Relaxed structures: Ba2CaS3

In Ba2CaS3, one Ba atom in 8 was replaced by Na or Cs. All runs used one cell of 24 atoms, in which the atoms and the lattice relaxed.

Ba2CaS3 (P-3m1), relaxed in SG4 (VASP):
{"group": "P-3m1", "cell": {"a": 4.304, "c": 10.608}, "sites": [["Ba", "2d", "1/3", "2/3", 0.3217], ["Ca", "1a", 0, 0, 0], ["S", "1b", 0, 0, 0.5], ["S", "2d", "1/3", "2/3", 0.8561]]}

Na substituting for Ba in Ba2CaS3 (P-3m1), 1 in 8, spin-polarized, relaxed in r2SCAN (VASP):
{"group": "P3m1", "cell": {"a": 8.681, "c": 10.689}, "sites": [["Ba", "1b", "1/3", "2/3", 0.6769], ["Ba", "3d", 0.0002, 0.5001, 0.3213], ["Ba", "3d", 0.3308, 0.1654, 0.6744], ["Ca", "1c", "2/3", "1/3", 0.0015], ["Ca", "3d", 0.1644, 0.3288, 0.0039], ["Na", "1a", 0, 0, 0.3254], ["S", "1a", 0, 0, 0.8572], ["S", "1b", "1/3", "2/3", 0.1416], ["S", "1c", "2/3", "1/3", 0.5005], ["S", "3d", 0.1664, 0.3329, 0.4991], ["S", "3d", 0.3321, 0.166, 0.1428], ["S", "3d", 0.5003, 0.0006, 0.8575]]}

Na substituting for Ba in Ba2CaS3 (P-3m1), 1 in 8, spin-polarized, relaxed in PBEsol (Quantum ESPRESSO):
{"group": "P3m1", "cell": {"a": 8.576, "c": 10.565}, "sites": [["Ba", "1b", "1/3", "2/3", 0.6775], ["Ba", "3d", 0.0003, 0.5001, 0.3207], ["Ba", "3d", 0.331, 0.1655, 0.6751], ["Ca", "1c", "2/3", "1/3", 0.0014], ["Ca", "3d", 0.1644, 0.3288, 0.0036], ["Na", "1a", 0, 0, 0.326], ["S", "1a", 0, 0, 0.8577], ["S", "1b", "1/3", "2/3", 0.1406], ["S", "1c", "2/3", "1/3", 0.5002], ["S", "3d", 0.167, 0.334, 0.4996], ["S", "3d", 0.3324, 0.1662, 0.1418], ["S", "3d", 0.5004, 0.0007, 0.8582]]}

Cs substituting for Ba in Ba2CaS3 (P-3m1), 1 in 8, relaxed in r2SCAN (VASP):
{"group": "P3m1", "cell": {"a": 8.765, "c": 10.85}, "sites": [["Ba", "1b", "1/3", "2/3", 0.6862], ["Ba", "3d", 0.0008, 0.5004, 0.3215], ["Ba", "3d", 0.3331, 0.1665, 0.6764], ["Ca", "1c", "2/3", "1/3", 0.9969], ["Ca", "3d", 0.1651, 0.3303, 0.0005], ["Cs", "1a", 0, 0, 0.3239], ["S", "1a", 0, 0, 0.8545], ["S", "1b", "1/3", "2/3", 0.1432], ["S", "1c", "2/3", "1/3", 0.4978], ["S", "3d", 0.1752, 0.3503, 0.5099], ["S", "3d", 0.3455, 0.1727, 0.1333], ["S", "3d", 0.5007, 0.0014, 0.8575]]}

Cs substituting for Ba in Ba2CaS3 (P-3m1), 1 in 8, relaxed in PBEsol (Quantum ESPRESSO):
{"group": "P3m1", "cell": {"a": 8.653, "c": 10.7}, "sites": [["Ba", "1b", "1/3", "2/3", 0.6867], ["Ba", "3d", 0.0008, 0.5004, 0.321], ["Ba", "3d", 0.3332, 0.1666, 0.6767], ["Ca", "1c", "2/3", "1/3", 0.9971], ["Ca", "3d", 0.1651, 0.3302, 0.0005], ["Cs", "1a", 0, 0, 0.3237], ["S", "1a", 0, 0, 0.8551], ["S", "1b", "1/3", "2/3", 0.1421], ["S", "1c", "2/3", "1/3", 0.4978], ["S", "3d", 0.1751, 0.3502, 0.5094], ["S", "3d", 0.3448, 0.1724, 0.1331], ["S", "3d", 0.5008, 0.0016, 0.8584]]}

Cs substituting for Ba in Ba2CaS3 (P-3m1), 1 in 8, relaxed in SG4 (VASP):
{"group": "P3m1", "cell": {"a": 8.642, "c": 10.68}, "sites": [["Ba", "1b", "1/3", "2/3", 0.6872], ["Ba", "3d", 0.0008, 0.5004, 0.3213], ["Ba", "3d", 0.3333, 0.1667, 0.6764], ["Ca", "1c", "2/3", "1/3", 0.9968], ["Ca", "3d", 0.1651, 0.3302, 0.0004], ["Cs", "1a", 0, 0, 0.3242], ["S", "1a", 0, 0, 0.8538], ["S", "1b", "1/3", "2/3", 0.143], ["S", "1c", "2/3", "1/3", 0.4976], ["S", "3d", 0.1757, 0.3514, 0.5099], ["S", "3d", 0.3453, 0.1727, 0.1335], ["S", "3d", 0.5008, 0.0017, 0.8576]]}
